Tetragonal Ni12AlP3 from first principles

Ni12AlP3 was modelled from Ni12AlAs3 (P4/mmm) by replacing As by P.

How was it computed?
We optimised the atoms and lattice with plane-wave r2SCAN in our DFT code, keeping the symmetry. For comparison we relaxed it with the hybrid HSE06 (our DFT code) and PBEsol (our DFT code).

Computing times, on virtual CPUs of a shared Intel Xeon server
Method | k-points | One run
r2SCAN (our DFT code) | 9×9×2 | 2 min on 1 CPU
PBEsol (our DFT code) | 9×9×2 | 78 s on 1 CPU
MS-PBEl (VASP) | 9×9×2 | not given
r2SCAN+rVV10 (our DFT code) | 9×9×2 | 71 s on 1 CPU
HSE06 (our DFT code) | 9×9×2 | 63 s on 8 CPUs
HSEsol (our DFT code) | 9×9×2 | 63 s on 8 CPUs
PBEsol+DMFT (w2dynamics) | 10×10×2 | not given
One run is the wall time to compute the 16-atom cell from scratch, at fixed geometry with those k-points, plus any analysis of its bands, orbitals and charges, which differs between methods. DMFT's k-points and times are for primitive cells, which can have fewer atoms, and one run covers its bands and all the iterations of its loop.

The properties listed below are for a state with no moment on Ni. The formation energy's elemental references include orthorhombic P. HSE06 tends to make a metal's bands too wide and its moments too large, so a GGA is often nearer to measurement. The density of states is a broadened average over interpolated bands, and can be 20% or more from the value at the Fermi level itself.

Where are the atoms?
The crystal is tetragonal (P4/mmm). Its primitive cell in extended XYZ format, in Å:
16
Lattice="3.473 0 0 0 3.473 0 0 0 13.8856" pbc="T T T"
Al 1.737 1.737 0
Ni 0 0 0
Ni 0 0 6.943
Ni 0 0 3.551
Ni 0 0 10.335
Ni 0 1.737 1.828
Ni 0 1.737 12.058
Ni 1.737 0 1.828
Ni 1.737 0 12.058
Ni 0 1.737 5.243
Ni 0 1.737 8.642
Ni 1.737 0 5.243
Ni 1.737 0 8.642
P 1.737 1.737 6.943
P 1.737 1.737 3.427
P 1.737 1.737 10.459

What does the calculation predict?
Formation energy (eV/atom): r2SCAN gives −0.303, HSE06 gives −0.273, PBEsol gives −0.388
Volume per atom (Å³): r2SCAN gives 10.47, HSE06 gives 10.40, PBEsol gives 10.40
Bulk modulus (GPa): r2SCAN gives 220, PBEsol gives 227
Density of states within 0.4 eV of E_F (states/eV per atom): r2SCAN gives 0.73, HSE06 gives 0.40, PBEsol gives 0.75

It has no band gap in r2SCAN, and the states at the Fermi level are mainly Ni d. It has none in HSE06 or HSEsol either. Dynamical mean-field theory (PBEsol+DMFT in w2dynamics; U = 8.5 eV and J = 0.93 eV on Ni d; a static U of 2 eV on P p) describes the paramagnet at 600 K. Such results depend on U and J, and some true Mott insulators stay metals. The paramagnet is a Fermi liquid. It has a mass enhancement of 1.4 and no large unscreened d moment.

What is known of its stability?
At 0 K, PBEsol finds no imaginary vibration at the zone centre, though the machine-learned potential SevenNet-0 finds it unstable, with imaginary vibration at the zone centre (down to 80i cm⁻¹).